Relaxed structures: YInN2

Films of YInN2 with (110) faces were cut to different thicknesses. Each has the bulk's composition, and bare surfaces. Indices refer to the conventional cell of the ordered crystal (P4/mmm). On the cubic axes of the simpler crystal in which Y and In aren't told apart, (110) is of the type {100}. The in-plane lattice was held at the bulk's, and all atoms relaxed.

The (110) surface of YInN2 (P4/mmm), 4.8 Å film, relaxed in PBE (VASP):
8
Lattice="4.8248 0 0 0 4.8244 0 0 0 15.4122" pbc="T T F"
Y 0 2.412 6.48
N 2.412 2.412 6.515
N 0 0 6.626
In 2.412 0 6.613
N 0 2.412 8.786
In 2.412 2.412 8.8
Y 0 0 8.932
N 2.412 0 8.897

The (110) surface of YInN2 (P4/mmm), 7.2 Å film, relaxed in PBE (VASP):
12
Lattice="4.8248 0 0 0 4.8244 0 0 0 17.8244" pbc="T T F"
N 0 0 6.546
Y 0 2.412 6.518
In 2.412 0 6.59
N 2.412 2.412 6.596
Y 0 0 8.912
N 2.412 0 8.912
N 0 2.412 8.912
In 2.412 2.412 8.912
In 2.412 0 11.234
N 2.412 2.412 11.228
N 0 0 11.279
Y 0 2.412 11.306

The (110) surface of YInN2 (P4/mmm), 9.6 Å film, relaxed in PBE (VASP):
16
Lattice="4.8248 0 0 0 4.8244 0 0 0 20.2366" pbc="T T F"
Y 0 2.412 6.505
N 0 0 6.57
In 2.412 0 6.611
N 2.412 2.412 6.593
Y 0 0 8.929
N 0 2.412 8.862
In 2.412 2.412 8.904
N 2.412 0 8.95
In 2.412 0 11.333
Y 0 2.412 11.308
N 2.412 2.412 11.287
N 0 0 11.375
N 2.412 0 13.644
In 2.412 2.412 13.625
Y 0 0 13.732
N 0 2.412 13.667
